Relaxed structures: Sc2Bi2Sb2Te9

Hydrostatic pressure was applied to Sc2Bi2Sb2Te9. The atoms and the lattice relaxed at each pressure.

Sc2Bi2Sb2Te9 (Cm), relaxed in rev-vdW-DF2 (VASP):
{"group": "Cm", "cell": {"a": 20.821, "b": 4.253, "c": 14.363, "beta": 129.4}, "sites": [["Bi", "2a", 0.0373, 0.5, 0.8699], ["Bi", "2a", 0.1368, 0, 0.4707], ["Sb", "2a", 0.3632, 0.5, 0.5279], ["Sb", "2a", 0.4622, 0, 0.1304], ["Sc", "2a", 0.1862, 0, 0.1961], ["Sc", "2a", 0.3134, 0.5, 0.8022], ["Te", "2a", 0.0491, 0, 0.7292], ["Te", "2a", 0.131, 0.5, 0.6134], ["Te", "2a", 0.1664, 0.5, 0.3219], ["Te", "2a", 0.2164, 0.5, 0.0888], ["Te", "2a", 0.2883, 0, 0.9169], ["Te", "2a", 0.3344, 0, 0.677], ["Te", "2a", 0.3696, 0, 0.3923], ["Te", "2a", 0.4462, 0.5, 0.2606], ["Te", "2a", 0.4996, 0.5, 0.0028]]}

Sc2Bi2Sb2Te9 (Cm), at 1 GPa, relaxed in r2SCAN+D3(BJ) (VASP):
{"group": "Cm", "cell": {"a": 20.656, "b": 4.21, "c": 14.237, "beta": 129.47}, "sites": [["Bi", "2a", 0.0367, 0.5, 0.8698], ["Bi", "2a", 0.1367, 0, 0.4702], ["Sb", "2a", 0.3638, 0.5, 0.5284], ["Sb", "2a", 0.4623, 0, 0.1304], ["Sc", "2a", 0.1869, 0, 0.1965], ["Sc", "2a", 0.3129, 0.5, 0.8021], ["Te", "2a", 0.0487, 0, 0.7298], ["Te", "2a", 0.1298, 0.5, 0.6111], ["Te", "2a", 0.1671, 0.5, 0.3226], ["Te", "2a", 0.2157, 0.5, 0.0863], ["Te", "2a", 0.2888, 0, 0.9192], ["Te", "2a", 0.3337, 0, 0.676], ["Te", "2a", 0.3711, 0, 0.3947], ["Te", "2a", 0.4463, 0.5, 0.2597], ["Te", "2a", 0.4996, 0.5, 0.003]]}

Sc2Bi2Sb2Te9 (Cm), at 1 GPa, relaxed in rev-vdW-DF2 (VASP):
{"group": "Cm", "cell": {"a": 20.468, "b": 4.224, "c": 14.196, "beta": 129.03}, "sites": [["Bi", "2a", 0.3639, 0.5, 0.5297], ["Bi", "2a", 0.4618, 0, 0.13], ["Sb", "2a", 0.0389, 0.5, 0.8692], ["Sb", "2a", 0.136, 0, 0.472], ["Sc", "2a", 0.1879, 0, 0.1974], ["Sc", "2a", 0.3126, 0.5, 0.8045], ["Te", "2a", 0.0006, 0, 0.9968], ["Te", "2a", 0.0558, 0, 0.738], ["Te", "2a", 0.1279, 0.5, 0.6079], ["Te", "2a", 0.1653, 0.5, 0.3228], ["Te", "2a", 0.2145, 0.5, 0.0827], ["Te", "2a", 0.281, 0, 0.9122], ["Te", "2a", 0.3338, 0, 0.6789], ["Te", "2a", 0.3714, 0, 0.3869], ["Te", "2a", 0.4487, 0.5, 0.2711]]}

Sc2Bi2Sb2Te9 (Cm), at 2 GPa, relaxed in r2SCAN+D3(BJ) (VASP):
{"group": "Cm", "cell": {"a": 20.379, "b": 4.185, "c": 14.101, "beta": 129.2}, "sites": [["Bi", "2a", 0.0373, 0.5, 0.8698], ["Bi", "2a", 0.136, 0, 0.4698], ["Sb", "2a", 0.3645, 0.5, 0.5286], ["Sb", "2a", 0.4615, 0, 0.1308], ["Sc", "2a", 0.1878, 0, 0.1961], ["Sc", "2a", 0.312, 0.5, 0.8023], ["Te", "2a", 0.0505, 0, 0.7296], ["Te", "2a", 0.128, 0.5, 0.611], ["Te", "2a", 0.1669, 0.5, 0.3222], ["Te", "2a", 0.2177, 0.5, 0.0858], ["Te", "2a", 0.2867, 0, 0.9194], ["Te", "2a", 0.334, 0, 0.6761], ["Te", "2a", 0.3729, 0, 0.3945], ["Te", "2a", 0.4448, 0.5, 0.2607], ["Te", "2a", 0.4995, 0.5, 0.0034]]}

Sc2Bi2Sb2Te9 (Cm), at 2 GPa, relaxed in rev-vdW-DF2 (VASP):
{"group": "Cm", "cell": {"a": 20.234, "b": 4.197, "c": 14.072, "beta": 128.85}, "sites": [["Bi", "2a", 0.0388, 0.5, 0.8701], ["Bi", "2a", 0.1358, 0, 0.47], ["Sb", "2a", 0.3645, 0.5, 0.5282], ["Sb", "2a", 0.4605, 0, 0.1311], ["Sc", "2a", 0.1882, 0, 0.1949], ["Sc", "2a", 0.3114, 0.5, 0.8028], ["Te", "2a", 0.0527, 0, 0.7287], ["Te", "2a", 0.127, 0.5, 0.6129], ["Te", "2a", 0.166, 0.5, 0.3206], ["Te", "2a", 0.2208, 0.5, 0.0873], ["Te", "2a", 0.2835, 0, 0.9176], ["Te", "2a", 0.3349, 0, 0.6774], ["Te", "2a", 0.3736, 0, 0.392], ["Te", "2a", 0.4431, 0.5, 0.2631], ["Te", "2a", 0.4993, 0.5, 0.0034]]}

Sc2Bi2Sb2Te9 (Cm), at 4 GPa, relaxed in r2SCAN+D3(BJ) (VASP):
{"group": "Cm", "cell": {"a": 20.001, "b": 4.139, "c": 13.896, "beta": 128.93}, "sites": [["Bi", "2a", 0.3646, 0.5, 0.5308], ["Bi", "2a", 0.4618, 0, 0.13], ["Sb", "2a", 0.0394, 0.5, 0.8687], ["Sb", "2a", 0.1348, 0, 0.4711], ["Sc", "2a", 0.1892, 0, 0.1975], ["Sc", "2a", 0.3112, 0.5, 0.8047], ["Te", "2a", 0.0007, 0, 0.9961], ["Te", "2a", 0.0572, 0, 0.7377], ["Te", "2a", 0.1248, 0.5, 0.6059], ["Te", "2a", 0.1657, 0.5, 0.3239], ["Te", "2a", 0.2162, 0.5, 0.0805], ["Te", "2a", 0.2795, 0, 0.9148], ["Te", "2a", 0.3334, 0, 0.6785], ["Te", "2a", 0.3743, 0, 0.389], ["Te", "2a", 0.4472, 0.5, 0.2707]]}

Sc2Bi2Sb2Te9 (Cm), at 4 GPa, relaxed in rev-vdW-DF2 (VASP):
{"group": "Cm", "cell": {"a": 19.919, "b": 4.146, "c": 13.885, "beta": 128.72}, "sites": [["Bi", "2a", 0.0395, 0.5, 0.8706], ["Bi", "2a", 0.1356, 0, 0.4694], ["Sb", "2a", 0.3649, 0.5, 0.5287], ["Sb", "2a", 0.4597, 0, 0.1315], ["Sc", "2a", 0.189, 0, 0.1939], ["Sc", "2a", 0.3103, 0.5, 0.803], ["Te", "2a", 0.0544, 0, 0.7284], ["Te", "2a", 0.1249, 0.5, 0.6123], ["Te", "2a", 0.1658, 0.5, 0.3196], ["Te", "2a", 0.2234, 0.5, 0.0865], ["Te", "2a", 0.2809, 0, 0.9178], ["Te", "2a", 0.3353, 0, 0.6778], ["Te", "2a", 0.3756, 0, 0.392], ["Te", "2a", 0.4417, 0.5, 0.2647], ["Te", "2a", 0.4991, 0.5, 0.0038]]}
